Relaxed structures: Ni5Cu4

Films of Ni5Cu4 with (001) faces were cut to different thicknesses. Each has the bulk's composition, and bare surfaces. The in-plane lattice was held at the bulk's, and all atoms relaxed.

Ni5Cu4 (I4/mmm), spin-polarized, relaxed in PBEsol:
{"group": "I4/mmm", "cell": {"a": 7.443, "c": 3.484}, "sites": [["Cu", "8i", 0, 0.3309, 0], ["Ni", "2a", 0, 0, 0], ["Ni", "8h", 0.1654, 0.1654, 0.5]]}

The (001) surface of Ni5Cu4 (I4/mmm), 3.5 Å film, spin-polarized, relaxed in PBEsol:
18
Lattice="7.4427 0 0 0 7.4427 0 0 0 14.7418" pbc="T T F"
Cu 3.721 1.223 6.473
Cu 1.223 3.721 6.473
Ni 3.721 3.721 6.523
Cu 6.22 3.721 6.473
Cu 3.721 6.22 6.473
Ni 1.211 1.211 6.618
Ni 6.232 1.211 6.618
Ni 1.211 6.232 6.618
Ni 6.232 6.232 6.618
Ni 2.51 2.51 8.123
Ni 4.932 2.51 8.123
Ni 2.51 4.932 8.123
Ni 4.932 4.932 8.123
Ni 0 0 8.219
Cu 2.498 0 8.269
Cu 4.944 0 8.269
Cu 0 2.498 8.269
Cu 0 4.944 8.269

The (001) surface of Ni5Cu4 (I4/mmm), 3.5 Å film, spin-polarized, relaxed in r2SCAN (doubtful):
18
Lattice="7.4595 0 0 0 7.4595 0 0 0 14.7418" pbc="T T F"
Cu 3.73 1.212 6.465
Cu 1.212 3.73 6.465
Ni 3.73 3.73 6.517
Cu 6.248 3.73 6.465
Cu 3.73 6.248 6.465
Ni 1.202 1.202 6.625
Ni 6.257 1.202 6.625
Ni 1.202 6.257 6.625
Ni 6.257 6.257 6.625
Ni 2.527 2.527 8.116
Ni 4.932 2.527 8.116
Ni 2.527 4.932 8.116
Ni 4.932 4.932 8.116
Ni 0 0 8.224
Cu 2.518 0 8.276
Cu 4.942 0 8.276
Cu 0 2.518 8.276
Cu 0 4.942 8.276

The (001) surface of Ni5Cu4 (I4/mmm), 5.2 Å film, spin-polarized, relaxed in PBEsol:
27
Lattice="7.4427 0 0 0 7.4427 0 0 0 16.4836" pbc="T T F"
Cu 3.721 1.259 6.493
Cu 1.259 3.721 6.493
Cu 6.184 3.721 6.493
Cu 3.721 6.184 6.493
Ni 1.204 1.204 6.551
Ni 6.239 1.204 6.551
Ni 3.721 3.721 6.62
Ni 1.204 6.239 6.551
Ni 6.239 6.239 6.551
Ni 0 0 8.242
Cu 2.49 0 8.242
Cu 4.953 0 8.242
Cu 0 2.49 8.242
Ni 2.468 2.468 8.242
Ni 4.975 2.468 8.242
Cu 0 4.953 8.242
Ni 2.468 4.975 8.242
Ni 4.975 4.975 8.242
Ni 1.204 1.204 9.933
Ni 6.239 1.204 9.933
Ni 3.721 3.721 9.863
Ni 1.204 6.239 9.933
Ni 6.239 6.239 9.933
Cu 3.721 1.259 9.991
Cu 1.259 3.721 9.991
Cu 6.184 3.721 9.991
Cu 3.721 6.184 9.991

The (001) surface of Ni5Cu4 (I4/mmm), 5.2 Å film, spin-polarized, relaxed in r2SCAN:
27
Lattice="7.4595 0 0 0 7.4595 0 0 0 16.4836" pbc="T T F"
Ni 1.196 1.196 6.532
Ni 6.264 1.196 6.532
Cu 3.73 1.254 6.488
Cu 1.254 3.73 6.488
Cu 6.205 3.73 6.488
Cu 3.73 6.205 6.488
Ni 1.196 6.264 6.532
Ni 6.264 6.264 6.532
Ni 3.73 3.73 6.601
Ni 0 0 8.242
Cu 2.494 0 8.242
Cu 4.965 0 8.242
Cu 0 2.494 8.242
Ni 2.482 2.482 8.242
Ni 4.978 2.482 8.242
Cu 0 4.965 8.242
Ni 2.482 4.978 8.242
Ni 4.978 4.978 8.242
Ni 3.73 3.73 9.883
Ni 1.196 1.196 9.952
Ni 6.264 1.196 9.952
Cu 3.73 1.254 9.995
Cu 1.254 3.73 9.995
Cu 6.205 3.73 9.995
Cu 3.73 6.205 9.995
Ni 1.196 6.264 9.952
Ni 6.264 6.264 9.952

The (001) surface of Ni5Cu4 (I4/mmm), 7.0 Å film, spin-polarized, relaxed in PBEsol:
36
Lattice="7.4427 0 0 0 7.4427 0 0 0 18.2254" pbc="T T F"
Cu 3.721 1.249 6.487
Cu 1.249 3.721 6.487
Cu 6.194 3.721 6.487
Cu 3.721 6.194 6.487
Ni 1.2 1.2 6.569
Ni 6.243 1.2 6.569
Ni 3.721 3.721 6.582
Ni 1.2 6.243 6.569
Ni 6.243 6.243 6.569
Cu 2.473 0 8.242
Cu 4.97 0 8.242
Cu 0 2.473 8.242
Ni 2.481 2.481 8.205
Ni 4.961 2.481 8.205
Cu 0 4.97 8.242
Ni 2.481 4.961 8.205
Ni 4.961 4.961 8.205
Ni 0 0 8.279
Ni 3.721 3.721 9.946
Ni 1.24 1.24 10.02
Cu 3.721 1.249 9.983
Ni 6.203 1.24 10.02
Cu 1.249 3.721 9.983
Cu 6.194 3.721 9.983
Ni 1.24 6.203 10.02
Cu 3.721 6.194 9.983
Ni 6.203 6.203 10.02
Ni 0 0 11.643
Cu 2.473 0 11.739
Cu 4.97 0 11.739
Cu 0 2.473 11.739
Ni 2.521 2.521 11.657
Ni 4.921 2.521 11.657
Ni 2.521 4.921 11.657
Ni 4.921 4.921 11.657
Cu 0 4.97 11.739

The (001) surface of Ni5Cu4 (I4/mmm), 7.0 Å film, spin-polarized, relaxed in r2SCAN:
36
Lattice="7.4595 0 0 0 7.4595 0 0 0 18.2254" pbc="T T F"
Ni 1.19 1.19 6.541
Cu 3.73 1.249 6.481
Ni 6.269 1.19 6.541
Cu 1.249 3.73 6.481
Cu 6.21 3.73 6.481
Cu 3.73 6.21 6.481
Ni 1.19 6.269 6.541
Ni 6.269 6.269 6.541
Ni 3.73 3.73 6.574
Cu 2.478 0 8.241
Cu 4.982 0 8.241
Cu 0 2.478 8.241
Ni 2.488 2.488 8.198
Ni 4.972 2.488 8.198
Cu 0 4.982 8.241
Ni 2.488 4.972 8.198
Ni 4.972 4.972 8.198
Ni 0 0 8.251
Ni 1.242 1.242 10.027
Ni 6.218 1.242 10.027
Cu 3.73 1.252 9.985
Cu 1.252 3.73 9.985
Ni 3.73 3.73 9.975
Cu 6.208 3.73 9.985
Ni 1.242 6.218 10.027
Cu 3.73 6.208 9.985
Ni 6.218 6.218 10.027
Ni 0 0 11.652
Cu 2.48 0 11.745
Cu 4.979 0 11.745
Cu 0 2.48 11.745
Ni 2.54 2.54 11.685
Ni 4.92 2.54 11.685
Ni 2.54 4.92 11.685
Ni 4.92 4.92 11.685
Cu 0 4.979 11.745
